Relaxed structures: GeBi2Sb2Te7

One point defect at a time was put into GeBi2Sb2Te7: Bi-on-Sb antisite (site 1 of 2); Te vacancy (site 5 of 7); Sb-on-Bi antisite (site 1 of 2). The perfect cell has 36 atoms. Its lattice was held, and the atoms relaxed.

GeBi2Sb2Te7 (P3m1), relaxed in rev-vdW-DF2 (VASP):
{"group": "P3m1", "cell": {"a": 4.346, "c": 23.818}, "sites": [["Bi", "1b", "1/3", "2/3", 0.3436], ["Bi", "1c", "2/3", "1/3", 0.9147], ["Ge", "1a", 0, 0, 0.5024], ["Sb", "1b", "1/3", "2/3", 0.0849], ["Sb", "1c", "2/3", "1/3", 0.6561], ["Te", "1a", 0, 0, 0.002], ["Te", "1a", 0, 0, 0.2685], ["Te", "1a", 0, 0, 0.7277], ["Te", "1b", "1/3", "2/3", 0.5722], ["Te", "1b", "1/3", "2/3", 0.8394], ["Te", "1c", "2/3", "1/3", 0.1566], ["Te", "1c", "2/3", "1/3", 0.4318]]}

A neutral Bi-on-Sb antisite (site 1 of 2) in GeBi2Sb2Te7 (P3m1), 36-atom cell, relaxed in rev-vdW-DF2 (VASP):
{"group": "P31m", "cell": {"a": 7.528, "c": 23.818}, "sites": [["Bi", "1a", 0, 0, 0.6552], ["Bi", "1a", 0, 0, 0.9154], ["Bi", "2b", "1/3", "2/3", 0.656], ["Bi", "3c", 0, 0.6684, 0.0864], ["Ge", "3c", 0, 0.3334, 0.4973], ["Sb", "2b", "1/3", "2/3", 0.9148], ["Sb", "3c", 0, 0.6668, 0.3439], ["Te", "1a", 0, 0, 0.1621], ["Te", "1a", 0, 0, 0.4276], ["Te", "2b", "1/3", "2/3", 0.1614], ["Te", "2b", "1/3", "2/3", 0.4276], ["Te", "3c", 0, 0.3312, 0.7307], ["Te", "3c", 0, 0.3334, 0.2724], ["Te", "3c", 0, 0.336, 0.9994], ["Te", "3c", 0, 0.6584, 0.8423], ["Te", "3c", 0, 0.6658, 0.5677]]}

A neutral Te vacancy (site 5 of 7) in GeBi2Sb2Te7 (P3m1), 36-atom cell, relaxed in rev-vdW-DF2 (VASP):
{"group": "P31m", "cell": {"a": 7.528, "c": 23.818}, "sites": [["Bi", "1a", 0, 0, 0.0843], ["Bi", "2b", "1/3", "2/3", 0.0835], ["Bi", "3c", 0, 0.284, 0.656], ["Ge", "3c", 0, 0.6348, 0.4998], ["Sb", "1a", 0, 0, 0.3379], ["Sb", "2b", "1/3", "2/3", 0.3479], ["Sb", "3c", 0, 0.331, 0.9136], ["Te", "1a", 0, 0, 0.8415], ["Te", "2b", "1/3", "2/3", 0.5702], ["Te", "2b", "1/3", "2/3", 0.8423], ["Te", "3c", 0, 0.3338, 0.1592], ["Te", "3c", 0, 0.3341, 0.4303], ["Te", "3c", 0, 0.6577, 0.731], ["Te", "3c", 0, 0.6648, 0.2731], ["Te", "3c", 0, 0.6667, 0.9972]]}

A neutral Sb-on-Bi antisite (site 1 of 2) in GeBi2Sb2Te7 (P3m1), 36-atom cell, relaxed in rev-vdW-DF2 (VASP):
{"group": "P31m", "cell": {"a": 7.528, "c": 23.818}, "sites": [["Bi", "2b", "1/3", "2/3", 0.0847], ["Bi", "3c", 0, 0.3336, 0.6565], ["Ge", "3c", 0, 0.667, 0.4974], ["Sb", "1a", 0, 0, 0.0858], ["Sb", "1a", 0, 0, 0.3431], ["Sb", "2b", "1/3", "2/3", 0.3435], ["Sb", "3c", 0, 0.3351, 0.9161], ["Te", "1a", 0, 0, 0.568], ["Te", "1a", 0, 0, 0.8447], ["Te", "2b", "1/3", "2/3", 0.5681], ["Te", "2b", "1/3", "2/3", 0.844], ["Te", "3c", 0, 0.3253, 0.1594], ["Te", "3c", 0, 0.3325, 0.4274], ["Te", "3c", 0, 0.6646, 0.2717], ["Te", "3c", 0, 0.6667, 0.7316], ["Te", "3c", 0, 0.6693, 0.9992]]}
